Relaxed structures: In2BAlN4

Biaxial strain was applied to In2BAlN4 in the (001) plane. Positive strain is tensile. The atoms and the rest of the lattice relaxed, so that the only stress is the imposed one.

In2BAlN4 (I-4), -2% biaxial strain in the (001) plane, relaxed in PBEsol (VASP):
{"group": "I-4", "cell": {"a": 4.473, "c": 8.74}, "sites": [["Al", "2d", 0, 0.5, 0.75], ["B", "2a", 0, 0, 0], ["In", "2b", 0, 0, 0.5], ["In", "2c", 0, 0.5, 0.25], ["N", "8g", 0.1722, 0.7781, 0.8866]]}

In2BAlN4 (I-4), -1% biaxial strain in the (001) plane, relaxed in PBEsol (VASP):
{"group": "I-4", "cell": {"a": 4.519, "c": 8.639}, "sites": [["Al", "2d", 0, 0.5, 0.75], ["B", "2a", 0, 0, 0], ["In", "2b", 0, 0, 0.5], ["In", "2c", 0, 0.5, 0.25], ["N", "8g", 0.1722, 0.7784, 0.8864]]}

In2BAlN4 (I-4), +1% biaxial strain in the (001) plane, relaxed in PBEsol (VASP):
{"group": "I-4", "cell": {"a": 4.61, "c": 8.426}, "sites": [["Al", "2d", 0, 0.5, 0.75], ["B", "2a", 0, 0, 0], ["In", "2b", 0, 0, 0.5], ["In", "2c", 0, 0.5, 0.25], ["N", "8g", 0.1722, 0.7793, 0.886]]}

In2BAlN4 (I-4), +2% biaxial strain in the (001) plane, relaxed in PBEsol (VASP):
{"group": "I-4", "cell": {"a": 4.655, "c": 8.313}, "sites": [["Al", "2d", 0, 0.5, 0.75], ["B", "2a", 0, 0, 0], ["In", "2b", 0, 0, 0.5], ["In", "2c", 0, 0.5, 0.25], ["N", "8g", 0.1721, 0.7797, 0.8857]]}

In2BAlN4 (I-4), +2% biaxial strain in the (001) plane, other dimensions held, relaxed in PBEsol (VASP):
{"group": "I-4", "cell": {"a": 4.655, "c": 8.535}, "sites": [["Al", "2d", 0, 0.5, 0.75], ["B", "2a", 0, 0, 0], ["In", "2b", 0, 0, 0.5], ["In", "2c", 0, 0.5, 0.25], ["N", "8g", 0.1722, 0.7796, 0.8859]]}
